Computed properties of BeZn4S3Te2 (R3m)

The starting structure is that of ZnS (F-43m), with 1/5 of the Zn replaced by Be and 2/5 of the S replaced by Te in one ordered arrangement.

How was it computed?
Structure relaxed by HSE06 in our DFT code. Also run on that structure: r2SCAN+rVV10+SOC (our DFT code). Relaxed separately: r2SCAN (our DFT code).

Computing times, on virtual CPUs of a shared AMD EPYC server
Method | k-points | One run
HSE06 (our DFT code) | 7×7×7 | 75 s on 12 CPUs
HSE06 (VASP) | 4×4×4 | not given
r2SCAN (our DFT code) | 7×7×7 | 2.1 min on 1 CPU
r2SCAN+rVV10+SOC (our DFT code) | 7×7×7 | 2.8 min on 2 CPUs
HSE12s (our DFT code) | 4×4×4 | 1.8 min on 2 CPUs
One run is the wall time to compute the 10-atom cell from scratch, at fixed geometry with those k-points, plus any analysis of its bands, orbitals and charges, which differs between methods. Semilocal runs correct the energies, forces and stresses of HSE06 (VASP) and HSE12s (our DFT code) for a coarse k-mesh, and a single run's time leaves them out.

The formation energy's elemental references include the S8 molecule.

Where are the atoms?
data_BeZn4S3Te2
_symmetry_space_group_name_H-M 'R3m'
_symmetry_Int_Tables_number 160
_cell_length_a 3.971
_cell_length_b 3.971
_cell_length_c 48.952
_cell_angle_alpha 90
_cell_angle_beta 90
_cell_angle_gamma 120
loop_
_atom_site_label
_atom_site_fract_x
_atom_site_fract_y
_atom_site_fract_z
Be1 0 0 0.3925
S1 0 0 0.0478
S2 0 0 0.2555
S3 0 0 0.6515
Zn1 0 0 0.9997
Zn2 0 0 0.7982
Zn3 0 0 0.208
Zn4 0 0 0.6035
Te1 0 0 0.4419
Te2 0 0 0.8515

What is known of its stability?
At 0 K, PBEsol in our DFT code finds no imaginary vibration at the zone centre.

What does the calculation predict?
Band gap (eV): HSE06 gives 1.38, r2SCAN gives 0.97, r2SCAN+rVV10+SOC gives 0.61
Formation energy (eV/atom): HSE06 gives −0.706, r2SCAN gives −0.708
Volume per atom (Å³): HSE06 gives 22.28, r2SCAN gives 22.03
Harmonic-mean electron mass (m_e): r2SCAN gives 0.201, r2SCAN+rVV10+SOC gives 0.189

In HSE06 the gap is direct; the valence edge is mainly Te p; the conduction edge is mainly Zn s and S s.